Relaxed structures: LiScRhSb

In LiScRhSb, every Sc atom was replaced by Y, Yb or Lu. Each began in the structure of LiScRhSb, and the atoms and the lattice relaxed within its symmetry.

LiScRhSb (F-43m), relaxed in PBEsol (our DFT code):
{"group": "F-43m", "cell": {"a": 6.36}, "sites": [["Li", "4a", 0, 0, 0], ["Rh", "4b", 0, 0, 0.5], ["Sb", "4d", 0.25, 0.25, 0.75], ["Sc", "4c", 0.25, 0.25, 0.25]]}

LiScRhSb (F-43m), relaxed in AM05 (Quantum ESPRESSO):
{"group": "F-43m", "cell": {"a": 6.36}, "sites": [["Li", "4a", 0, 0, 0], ["Rh", "4b", 0, 0, 0.5], ["Sb", "4d", 0.25, 0.25, 0.75], ["Sc", "4c", 0.25, 0.25, 0.25]]}

LiScRhSb (F-43m), relaxed in r2SCAN+rVV10 (VASP):
{"group": "F-43m", "cell": {"a": 6.4}, "sites": [["Li", "4a", 0, 0, 0], ["Rh", "4b", 0, 0, 0.5], ["Sb", "4d", 0.25, 0.25, 0.75], ["Sc", "4c", 0.25, 0.25, 0.25]]}

LiScRhSb (F-43m), relaxed in HSE06 (our DFT code):
{"group": "F-43m", "cell": {"a": 6.382}, "sites": [["Li", "4a", 0, 0, 0], ["Rh", "4b", 0, 0, 0.5], ["Sb", "4d", 0.25, 0.25, 0.75], ["Sc", "4c", 0.25, 0.25, 0.25]]}

LiScRhSb (F-43m), relaxed in HISS (our DFT code):
{"group": "F-43m", "cell": {"a": 6.367}, "sites": [["Li", "4a", 0, 0, 0], ["Rh", "4b", 0, 0, 0.5], ["Sb", "4d", 0.25, 0.25, 0.75], ["Sc", "4c", 0.25, 0.25, 0.25]]}

LiScRhSb (F-43m), relaxed in BLYP (SIESTA):
{"group": "F-43m", "cell": {"a": 6.553}, "sites": [["Li", "4a", 0, 0, 0], ["Rh", "4b", 0, 0, 0.5], ["Sb", "4d", 0.25, 0.25, 0.75], ["Sc", "4c", 0.25, 0.25, 0.25]]}

LiYRhSb (F-43m), relaxed in PBEsol (our DFT code):
{"group": "F-43m", "cell": {"a": 6.562}, "sites": [["Li", "4a", 0, 0, 0], ["Rh", "4b", 0, 0, 0.5], ["Sb", "4d", 0.25, 0.25, 0.75], ["Y", "4c", 0.25, 0.25, 0.25]]}

LiYRhSb (F-43m), relaxed in AM05 (Quantum ESPRESSO):
{"group": "F-43m", "cell": {"a": 6.564}, "sites": [["Li", "4a", 0, 0, 0], ["Rh", "4b", 0, 0, 0.5], ["Sb", "4d", 0.25, 0.25, 0.75], ["Y", "4c", 0.25, 0.25, 0.25]]}

LiYRhSb (F-43m), relaxed in r2SCAN+rVV10 (VASP):
{"group": "F-43m", "cell": {"a": 6.607}, "sites": [["Li", "4a", 0, 0, 0], ["Rh", "4b", 0, 0, 0.5], ["Sb", "4d", 0.25, 0.25, 0.75], ["Y", "4c", 0.25, 0.25, 0.25]]}

LiYRhSb (F-43m), relaxed in HSE06 (our DFT code):
{"group": "F-43m", "cell": {"a": 6.592}, "sites": [["Li", "4a", 0, 0, 0], ["Rh", "4b", 0, 0, 0.5], ["Sb", "4d", 0.25, 0.25, 0.75], ["Y", "4c", 0.25, 0.25, 0.25]]}

LiYRhSb (F-43m), relaxed in HISS (our DFT code):
{"group": "F-43m", "cell": {"a": 6.581}, "sites": [["Li", "4a", 0, 0, 0], ["Rh", "4b", 0, 0, 0.5], ["Sb", "4d", 0.25, 0.25, 0.75], ["Y", "4c", 0.25, 0.25, 0.25]]}

LiYbRhSb (F-43m), spin-polarized, relaxed in PBEsol (our DFT code):
{"group": "F-43m", "cell": {"a": 6.556}, "sites": [["Li", "4a", 0, 0, 0], ["Rh", "4b", 0, 0, 0.5], ["Sb", "4d", 0.25, 0.25, 0.75], ["Yb", "4c", 0.25, 0.25, 0.25]]}

LiYbRhSb (F-43m), spin-polarized, relaxed in r2SCAN+rVV10 (VASP):
{"group": "F-43m", "cell": {"a": 6.575}, "sites": [["Li", "4a", 0, 0, 0], ["Rh", "4b", 0, 0, 0.5], ["Sb", "4d", 0.25, 0.25, 0.75], ["Yb", "4c", 0.25, 0.25, 0.25]]}

LiYbRhSb (F-43m), spin-polarized, relaxed in HSE06 (VASP):
{"group": "F-43m", "cell": {"a": 6.565}, "sites": [["Li", "4a", 0, 0, 0], ["Rh", "4b", 0, 0, 0.5], ["Sb", "4d", 0.25, 0.25, 0.75], ["Yb", "4c", 0.25, 0.25, 0.25]]}

LiLuRhSb (F-43m), relaxed in PBEsol (our DFT code):
{"group": "F-43m", "cell": {"a": 6.484}, "sites": [["Li", "4a", 0, 0, 0], ["Lu", "4c", 0.25, 0.25, 0.25], ["Rh", "4b", 0, 0, 0.5], ["Sb", "4d", 0.25, 0.25, 0.75]]}

LiLuRhSb (F-43m), relaxed in r2SCAN+rVV10 (VASP):
{"group": "F-43m", "cell": {"a": 6.521}, "sites": [["Li", "4a", 0, 0, 0], ["Lu", "4c", 0.25, 0.25, 0.25], ["Rh", "4b", 0, 0, 0.5], ["Sb", "4d", 0.25, 0.25, 0.75]]}

LiLuRhSb (F-43m), relaxed in HSE06 (our DFT code):
{"group": "F-43m", "cell": {"a": 6.526}, "sites": [["Li", "4a", 0, 0, 0], ["Lu", "4c", 0.25, 0.25, 0.25], ["Rh", "4b", 0, 0, 0.5], ["Sb", "4d", 0.25, 0.25, 0.75]]}

LiLuRhSb (F-43m), relaxed in HISS (our DFT code):
{"group": "F-43m", "cell": {"a": 6.508}, "sites": [["Li", "4a", 0, 0, 0], ["Lu", "4c", 0.25, 0.25, 0.25], ["Rh", "4b", 0, 0, 0.5], ["Sb", "4d", 0.25, 0.25, 0.75]]}

LiLuRhSb (F-43m), relaxed in BLYP (SIESTA):
{"group": "F-43m", "cell": {"a": 6.692}, "sites": [["Li", "4a", 0, 0, 0], ["Lu", "4c", 0.25, 0.25, 0.25], ["Rh", "4b", 0, 0, 0.5], ["Sb", "4d", 0.25, 0.25, 0.75]]}

LiLuRhSb (F-43m), held on the lattice of LiScRhSb, relaxed in r2SCAN (our DFT code):
{"group": "F-43m", "cell": {"a": 6.407}, "sites": [["Li", "4a", 0, 0, 0], ["Lu", "4c", 0.25, 0.25, 0.25], ["Rh", "4b", 0, 0, 0.5], ["Sb", "4d", 0.25, 0.25, 0.75]]}

LiLuRhSb (F-43m), held on the lattice of LiScRhSb, relaxed in PBEsol (our DFT code):
{"group": "F-43m", "cell": {"a": 6.36}, "sites": [["Li", "4a", 0, 0, 0], ["Lu", "4c", 0.25, 0.25, 0.25], ["Rh", "4b", 0, 0, 0.5], ["Sb", "4d", 0.25, 0.25, 0.75]]}

LiLuRhSb (F-43m), held on the lattice of LiScRhSb, relaxed in r2SCAN+rVV10 (VASP):
{"group": "F-43m", "cell": {"a": 6.399}, "sites": [["Li", "4a", 0, 0, 0], ["Lu", "4c", 0.25, 0.25, 0.25], ["Rh", "4b", 0, 0, 0.5], ["Sb", "4d", 0.25, 0.25, 0.75]]}

LiLuRhSb (F-43m), held on the lattice of LiScRhSb, relaxed in HSE06 (our DFT code):
{"group": "F-43m", "cell": {"a": 6.382}, "sites": [["Li", "4a", 0, 0, 0], ["Lu", "4c", 0.25, 0.25, 0.25], ["Rh", "4b", 0, 0, 0.5], ["Sb", "4d", 0.25, 0.25, 0.75]]}

LiLuRhSb (F-43m), held on the lattice of LiScRhSb, relaxed in HISS (our DFT code):
{"group": "F-43m", "cell": {"a": 6.367}, "sites": [["Li", "4a", 0, 0, 0], ["Lu", "4c", 0.25, 0.25, 0.25], ["Rh", "4b", 0, 0, 0.5], ["Sb", "4d", 0.25, 0.25, 0.75]]}
